Relaxed structures: Mg2SnGeN4

Biaxial strain was applied to Mg2SnGeN4 in the (001) plane. Positive strain is tensile. Indices refer to the conventional cell of the ordered crystal (Pc). The atoms and the rest of the lattice relaxed, so that the only stress is the imposed one.

Mg2SnGeN4 (Pc), -1% biaxial strain in the (001) plane, relaxed in PBEsol (VASP):
{"group": "Pc", "cell": {"a": 5.277, "b": 5.655, "c": 8.597, "beta": 127.74}, "sites": [["Ge", "2a", 0.8746, 0.3278, 0.3748], ["Mg", "2a", 0.117, 0.1747, 0.1232], ["Mg", "2a", 0.3677, 0.3396, 0.8751], ["N", "2a", 0.2292, 0.3192, 0.377], ["N", "2a", 0.5333, 0.1779, 0.1441], ["N", "2a", 0.7617, 0.3593, 0.8731], ["N", "2a", 0.9949, 0.1812, 0.6058], ["Sn", "2a", 0.6236, 0.1717, 0.6269]]}

Mg2SnGeN4 (Pc), +1% biaxial strain in the (001) plane, relaxed in PBEsol (VASP):
{"group": "Pc", "cell": {"a": 5.383, "b": 5.77, "c": 8.573, "beta": 128.77}, "sites": [["Ge", "2a", 0.8757, 0.3275, 0.3748], ["Mg", "2a", 0.1191, 0.1726, 0.1231], ["Mg", "2a", 0.3702, 0.3428, 0.8751], ["N", "2a", 0.2257, 0.322, 0.3769], ["N", "2a", 0.5316, 0.173, 0.1434], ["N", "2a", 0.761, 0.3646, 0.8732], ["N", "2a", 0.9929, 0.1782, 0.6066], ["Sn", "2a", 0.6259, 0.1709, 0.6269]]}

Mg2SnGeN4 (Pc), +2% biaxial strain in the (001) plane, relaxed in PBEsol (VASP):
{"group": "Pc", "cell": {"a": 5.436, "b": 5.827, "c": 8.569, "beta": 129.25}, "sites": [["Ge", "2a", 0.8761, 0.3272, 0.3748], ["Mg", "2a", 0.1198, 0.1718, 0.1231], ["Mg", "2a", 0.3711, 0.3443, 0.8751], ["N", "2a", 0.2242, 0.323, 0.3769], ["N", "2a", 0.5311, 0.1709, 0.143], ["N", "2a", 0.7609, 0.3669, 0.8731], ["N", "2a", 0.9919, 0.1772, 0.607], ["Sn", "2a", 0.6268, 0.1707, 0.627]]}

Mg2SnGeN4 (Pc), +2% biaxial strain in the (001) plane, other dimensions held, relaxed in PBEsol (VASP):
{"group": "Pc", "cell": {"a": 5.436, "b": 5.827, "c": 8.649, "beta": 128.82}, "sites": [["Ge", "2a", 0.8758, 0.3269, 0.3748], ["Mg", "2a", 0.119, 0.1723, 0.1232], ["Mg", "2a", 0.3703, 0.3436, 0.8751], ["N", "2a", 0.2254, 0.3214, 0.3776], ["N", "2a", 0.5332, 0.1718, 0.1441], ["N", "2a", 0.7614, 0.3657, 0.8725], ["N", "2a", 0.991, 0.179, 0.606], ["Sn", "2a", 0.6259, 0.1715, 0.6269]]}
